Relaxed structures: Bi3InSe6

Films of Bi3InSe6 with (010) faces were cut to different thicknesses. Each has the bulk's composition, and bare surfaces. Indices refer to the conventional cell of the ordered crystal (P21/m). The in-plane lattice was held at the bulk's, and all atoms relaxed.

Bi3InSe6 (P21/m), relaxed in PBEsol:
{"group": "P2_1/m", "cell": {"a": 11.799, "b": 4.134, "c": 12.542, "beta": 102.24}, "sites": [["Bi", "2e", 0.0726, 0.75, 0.1335], ["Bi", "2e", 0.1379, 0.25, 0.5566], ["Bi", "2e", 0.4355, 0.75, 0.6456], ["In", "2e", 0.3922, 0.25, 0.058], ["Se", "2e", 0.0803, 0.75, 0.3863], ["Se", "2e", 0.105, 0.75, 0.9228], ["Se", "2e", 0.2315, 0.75, 0.7136], ["Se", "2e", 0.2597, 0.25, 0.1921], ["Se", "2e", 0.3706, 0.25, 0.4986], ["Se", "2e", 0.4615, 0.25, 0.8691]]}

The (010) surface of Bi3InSe6 (P21/m), 4.1 Å film, relaxed in PBEsol:
20
Lattice="12.5376 0.0013 0 -2.5069 11.5427 0 0 0 15.0667" pbc="T T F"
Se 3.332 8.29 5.704
Se 5.528 4.659 5.943
Se 1.44 2.922 6.232
Se -1.455 10.087 6.405
Se 9.728 5.282 6.603
Se 4.492 0.287 6.891
Bi 6.625 1.97 7.046
Bi 3.176 5.914 6.996
Bi 8.335 10.714 7.2
In -0.664 3.996 7.425
In 10.694 7.548 7.642
Bi 1.696 0.83 7.867
Bi 3.405 9.574 8.021
Bi 6.855 5.63 8.071
Se 5.539 11.257 8.175
Se 0.303 6.262 8.464
Se 11.486 1.457 8.662
Se 8.591 8.622 8.835
Se 4.502 6.885 9.123
Se 6.699 3.254 9.363

The (010) surface of Bi3InSe6 (P21/m), 6.2 Å film, relaxed in PBEsol:
30
Lattice="12.5376 0.0013 0 -2.5069 11.5427 0 0 0 17.1335" pbc="T T F"
Se 1.551 6.365 4.859
Se 5.524 4.75 6.236
In -0.314 5.249 6.318
Se 9.688 5.523 6.303
Se 1.125 3.037 6.387
Se -1.069 10.555 6.575
Bi 8.912 10.588 6.615
Se 5.526 11.051 6.551
Bi 6.851 2.041 6.655
Bi 2.877 5.246 6.853
Se 11.286 1.035 8.567
Bi 1.499 1.128 8.567
Se 4.996 1.423 8.567
Se 8.347 3.26 8.567
Bi 6.493 5.838 8.567
Se 0.219 6.702 8.567
In 10.121 6.717 8.567
Se 4.252 7.453 8.567
Se 8.288 8.641 8.567
Bi 4.013 10.215 8.567
Bi 2.877 5.246 10.28
Bi 6.851 2.041 10.479
Bi 8.912 10.588 10.518
Se -1.069 10.555 10.558
Se 5.526 11.051 10.582
Se 1.125 3.037 10.746
In -0.314 5.249 10.815
Se 9.688 5.523 10.831
Se 5.524 4.75 10.897
Se 1.551 6.365 12.275
